Hexagonal Mn3Fe2Ge3 from first principles

The starting structure is a calculated one from the Alexandria database (agm005576575).

Method
Structure relaxed by PBEsol in the program VASP. Also run on that structure: r2SCAN (VASP). Relaxed separately: the machine-learned potential MACE-MPA-0.

Computing times, on virtual CPUs of a shared Intel Xeon server
Method | k-points | One run
PBEsol (VASP) | 6×6×7 | not given
r2SCAN (VASP) | 6×6×7 | not given
rMS-RPBEl (VASP) | 6×6×7 | not given
MACE-MPA-0 | n/a | under 1 s on 1 CPU
PBEsol+DMFT (w2dynamics) | 8×6×6 | 15 min on 8 CPUs
One run is the wall time to compute the 16-atom cell from scratch, at fixed geometry with those k-points, plus any analysis of its bands, orbitals and charges, which differs between methods. DMFT's k-points and times are for primitive cells, which can have fewer atoms, and one run covers its bands and all the iterations of its loop.

The formation energy's elemental references include antiferromagnetic fcc Mn. The density of states is a broadened average over interpolated bands, and can be 20% or more from the value at the Fermi level itself. Bulk Mn3Fe2Ge3 was computed with parallel spins. At its relaxed geometry under PBEsol, one antiparallel start ends about 145 meV per magnetic atom higher, and no other order was tried.

Structure
The crystal is hexagonal (P63/mcm). Its primitive cell in extended XYZ format, in Å:
16
Lattice="6.9973 0 0 -3.4987 6.0598 0 0 0 4.7831" pbc="T T T"
Mn 1.667 0 1.196
Mn 5.33 0 3.587
Mn 0.834 1.444 3.587
Mn 2.665 4.616 1.196
Mn -0.834 1.444 1.196
Mn -2.665 4.616 3.587
Fe 0 4.04 0
Fe 3.499 2.02 0
Fe 3.499 2.02 2.392
Fe 0 4.04 2.392
Ge 4.231 0 1.196
Ge 2.766 0 3.587
Ge 2.116 3.664 3.587
Ge 1.383 2.396 1.196
Ge -2.116 3.664 1.196
Ge -1.383 2.396 3.587

Properties
Property | PBEsol | MACE-MPA-0 | r2SCAN
Formation energy (eV/atom) | −0.134 | −0.102 | n/a
Spin moment per atom (μB) | 1.47 | n/a | 1.71
Volume per atom (Å³) | 12.68 | 13.37 | n/a
Bulk modulus (GPa) | n/a | 103 | n/a
Density of states within 0.4 eV of E_F (states/eV per atom) | 0.79 | n/a | 0.47

It has no band gap in PBEsol, and the states at the Fermi level are mainly Mn d and Fe d. Dynamical mean-field theory (PBEsol+DMFT in w2dynamics; U = 6.6 eV and J = 0.82 eV on Fe d; U = 6 eV and J = 0.76 eV on Mn d) describes the paramagnet at 600 K. Such results depend on U and J. The paramagnet is a bad metal, in which d electrons of Mn scatter too strongly to form quasiparticles, so it has no mass enhancement. It has unscreened d moments of up to 2.7 μB.

Stability
At 0 K, MACE-MPA-0 finds no imaginary vibration in a supercell of 32 atoms.